Relaxed structures: MgRhZn

In MgRhZn, every Rh atom was replaced by Cu, Pt or Au. Each began in the structure of MgRhZn, and the atoms and the lattice relaxed within its symmetry.

MgRhZn (Pm), relaxed in vdW-DF2 (VASP):
{"group": "Pm", "cell": {"a": 4.475, "b": 3.185, "c": 7.069, "beta": 100.81}, "sites": [["Mg", "1a", 0.0164, 0, 0.0074], ["Mg", "1b", 0.7307, 0.5, 0.5974], ["Rh", "1a", 0.2474, 0, 0.6693], ["Rh", "1a", 0.6193, 0, 0.2609], ["Zn", "1b", 0.1524, 0.5, 0.3507], ["Zn", "1b", 0.4902, 0.5, 0.9536]]}

MgRhZn (Pm), relaxed in r2SCAN (our DFT code):
{"group": "Pm", "cell": {"a": 4.308, "b": 3.114, "c": 6.9, "beta": 106.0}, "sites": [["Mg", "1a", 0.9826, 0, 0.9962], ["Mg", "1b", 0.7621, 0.5, 0.6028], ["Rh", "1a", 0.2897, 0, 0.665], ["Rh", "1a", 0.611, 0, 0.2684], ["Zn", "1b", 0.1464, 0.5, 0.3443], ["Zn", "1b", 0.4647, 0.5, 0.9625]]}

MgRhZn (Pm), relaxed in HSE06 (our DFT code):
{"group": "Pm", "cell": {"a": 4.343, "b": 3.104, "c": 6.86, "beta": 103.26}, "sites": [["Mg", "1a", 0.9973, 0, 0.9996], ["Mg", "1b", 0.747, 0.5, 0.6005], ["Rh", "1a", 0.2696, 0, 0.6657], ["Rh", "1a", 0.6164, 0, 0.2659], ["Zn", "1b", 0.1512, 0.5, 0.3475], ["Zn", "1b", 0.4749, 0.5, 0.9601]]}

MgCuZn (Pm), relaxed in vdW-DF2 (VASP):
{"group": "Pm", "cell": {"a": 4.522, "b": 3.265, "c": 7.046, "beta": 105.21}, "sites": [["Cu", "1a", 0.2601, 0, 0.6578], ["Cu", "1a", 0.6089, 0, 0.2725], ["Mg", "1a", 0.0046, 0, 0.999], ["Mg", "1b", 0.7497, 0.5, 0.6096], ["Zn", "1b", 0.1436, 0.5, 0.3458], ["Zn", "1b", 0.4896, 0.5, 0.9545]]}

MgCuZn (Pm), relaxed in r2SCAN (our DFT code):
{"group": "Pm", "cell": {"a": 4.405, "b": 3.074, "c": 6.896, "beta": 107.98}, "sites": [["Cu", "1a", 0.2975, 0, 0.657], ["Cu", "1a", 0.6076, 0, 0.2696], ["Mg", "1a", 0.9751, 0, 0.9991], ["Mg", "1b", 0.775, 0.5, 0.6101], ["Zn", "1b", 0.1468, 0.5, 0.3471], ["Zn", "1b", 0.4543, 0.5, 0.9565]]}

MgCuZn (Pm), relaxed in HSE06 (our DFT code):
{"group": "Pm", "cell": {"a": 4.509, "b": 3.031, "c": 7.073, "beta": 106.68}, "sites": [["Cu", "1a", 0.2837, 0, 0.6578], ["Cu", "1a", 0.6077, 0, 0.2671], ["Mg", "1a", 0.9886, 0, 0.0008], ["Mg", "1b", 0.7631, 0.5, 0.609], ["Zn", "1b", 0.1458, 0.5, 0.3504], ["Zn", "1b", 0.4675, 0.5, 0.9542]]}

MgCuZn (Pm), relaxed in HISS (our DFT code):
{"group": "Pm", "cell": {"a": 4.498, "b": 3.026, "c": 7.069, "beta": 107.12}, "sites": [["Cu", "1a", 0.2903, 0, 0.657], ["Cu", "1a", 0.6073, 0, 0.2677], ["Mg", "1a", 0.9823, 0, 0.0011], ["Mg", "1b", 0.7688, 0.5, 0.6095], ["Zn", "1b", 0.1475, 0.5, 0.35], ["Zn", "1b", 0.4603, 0.5, 0.9541]]}

MgPtZn (Pm), relaxed in vdW-DF2 (VASP):
{"group": "Pm", "cell": {"a": 4.133, "b": 3.848, "c": 6.77, "beta": 107.57}, "sites": [["Mg", "1a", 0.9653, 0, 0.9848], ["Mg", "1b", 0.7777, 0.5, 0.6095], ["Pt", "1a", 0.3094, 0, 0.6718], ["Pt", "1a", 0.6126, 0, 0.282], ["Zn", "1b", 0.1341, 0.5, 0.3225], ["Zn", "1b", 0.4573, 0.5, 0.9687]]}

MgPtZn (Pm), relaxed in r2SCAN (our DFT code):
{"group": "Pm", "cell": {"a": 4.076, "b": 3.645, "c": 6.501, "beta": 108.15}, "sites": [["Mg", "1a", 0.9657, 0, 0.9857], ["Mg", "1b", 0.7793, 0.5, 0.6132], ["Pt", "1a", 0.3025, 0, 0.6594], ["Pt", "1a", 0.6148, 0, 0.2845], ["Zn", "1b", 0.1361, 0.5, 0.3262], ["Zn", "1b", 0.458, 0.5, 0.9703]]}

MgPtZn (Pm), relaxed in HSE06 (our DFT code):
{"group": "Pm", "cell": {"a": 4.08, "b": 3.666, "c": 6.55, "beta": 108.1}, "sites": [["Mg", "1a", 0.9653, 0, 0.9848], ["Mg", "1b", 0.7789, 0.5, 0.6125], ["Pt", "1a", 0.303, 0, 0.6604], ["Pt", "1a", 0.6143, 0, 0.2836], ["Zn", "1b", 0.1367, 0.5, 0.3278], ["Zn", "1b", 0.4582, 0.5, 0.9702]]}

MgPtZn (Pm), relaxed in HISS (our DFT code):
{"group": "Pm", "cell": {"a": 4.074, "b": 3.65, "c": 6.538, "beta": 108.09}, "sites": [["Mg", "1a", 0.9654, 0, 0.9851], ["Mg", "1b", 0.7787, 0.5, 0.6121], ["Pt", "1a", 0.303, 0, 0.6602], ["Pt", "1a", 0.6143, 0, 0.2835], ["Zn", "1b", 0.137, 0.5, 0.3282], ["Zn", "1b", 0.4581, 0.5, 0.9701]]}

MgAuZn (Pm), relaxed in r2SCAN (our DFT code):
{"group": "Pm", "cell": {"a": 3.955, "b": 3.984, "c": 6.594, "beta": 107.27}, "sites": [["Au", "1a", 0.3037, 0, 0.662], ["Au", "1a", 0.6231, 0, 0.3], ["Mg", "1a", 0.9637, 0, 0.9818], ["Mg", "1b", 0.7832, 0.5, 0.6212], ["Zn", "1b", 0.1199, 0.5, 0.2945], ["Zn", "1b", 0.4628, 0.5, 0.9799]]}

MgAuZn (Pm), relaxed in HSE06 (our DFT code):
{"group": "Pm", "cell": {"a": 3.991, "b": 3.994, "c": 6.641, "beta": 107.12}, "sites": [["Au", "1a", 0.3025, 0, 0.6587], ["Au", "1a", 0.6233, 0, 0.3012], ["Mg", "1a", 0.9632, 0, 0.9808], ["Mg", "1b", 0.7838, 0.5, 0.6221], ["Zn", "1b", 0.1211, 0.5, 0.2965], ["Zn", "1b", 0.4625, 0.5, 0.98]]}

MgAuZn (Pm), relaxed in HISS (our DFT code):
{"group": "Pm", "cell": {"a": 4.02, "b": 3.942, "c": 6.638, "beta": 107.32}, "sites": [["Au", "1a", 0.3007, 0, 0.6563], ["Au", "1a", 0.6232, 0, 0.3011], ["Mg", "1a", 0.9632, 0, 0.9809], ["Mg", "1b", 0.7838, 0.5, 0.6222], ["Zn", "1b", 0.1223, 0.5, 0.2977], ["Zn", "1b", 0.4631, 0.5, 0.9811]]}

MgAuZn (Pm), held on the lattice of MgRhZn, relaxed in PBEsol (our DFT code):
{"group": "Pm", "cell": {"a": 4.321, "b": 3.075, "c": 6.852, "beta": 104.35}, "sites": [["Au", "1a", 0.2637, 0, 0.6584], ["Au", "1a", 0.6035, 0, 0.2762], ["Mg", "1a", 0.0065, 0, 0.9933], ["Mg", "1b", 0.7504, 0.5, 0.6168], ["Zn", "1b", 0.129, 0.5, 0.334], ["Zn", "1b", 0.5032, 0.5, 0.9605]]}

MgAuZn (Pm), held on the lattice of MgRhZn, relaxed in vdW-DF2 (VASP):
{"group": "Pm", "cell": {"a": 4.475, "b": 3.186, "c": 7.07, "beta": 100.83}, "sites": [["Au", "1a", 0.2377, 0, 0.6631], ["Au", "1a", 0.6009, 0, 0.2767], ["Mg", "1a", 0.0269, 0, 0.9995], ["Mg", "1b", 0.732, 0.5, 0.6117], ["Zn", "1b", 0.1246, 0.5, 0.3331], ["Zn", "1b", 0.5343, 0.5, 0.9553]]}

MgAuZn (Pm), held on the lattice of MgRhZn, relaxed in r2SCAN (our DFT code):
{"group": "Pm", "cell": {"a": 4.306, "b": 3.116, "c": 6.91, "beta": 106.34}, "sites": [["Au", "1a", 0.2678, 0, 0.6586], ["Au", "1a", 0.6024, 0, 0.278], ["Mg", "1a", 0.0037, 0, 0.9909], ["Mg", "1b", 0.7532, 0.5, 0.6173], ["Zn", "1b", 0.1269, 0.5, 0.3315], ["Zn", "1b", 0.5024, 0.5, 0.9629]]}

MgAuZn (Pm), held on the lattice of MgRhZn, relaxed in HSE06 (our DFT code):
{"group": "Pm", "cell": {"a": 4.343, "b": 3.104, "c": 6.86, "beta": 103.27}, "sites": [["Au", "1a", 0.2708, 0, 0.6574], ["Au", "1a", 0.6049, 0, 0.2786], ["Mg", "1a", 0.9987, 0, 0.9914], ["Mg", "1b", 0.7577, 0.5, 0.6177], ["Zn", "1b", 0.1301, 0.5, 0.3323], ["Zn", "1b", 0.4941, 0.5, 0.9619]]}

MgAuZn (Pm), held on the lattice of MgRhZn, relaxed in HISS (our DFT code):
{"group": "Pm", "cell": {"a": 4.283, "b": 3.136, "c": 6.945, "beta": 107.77}, "sites": [["Au", "1a", 0.3224, 0, 0.7179], ["Au", "1a", 0.6226, 0, 0.3431], ["Mg", "1a", 0.0049, 0, 0.0129], ["Mg", "1b", 0.1447, 0.5, 0.3808], ["Zn", "1b", 0.5239, 0.5, 0.034], ["Zn", "1b", 0.7986, 0.5, 0.6719]]}
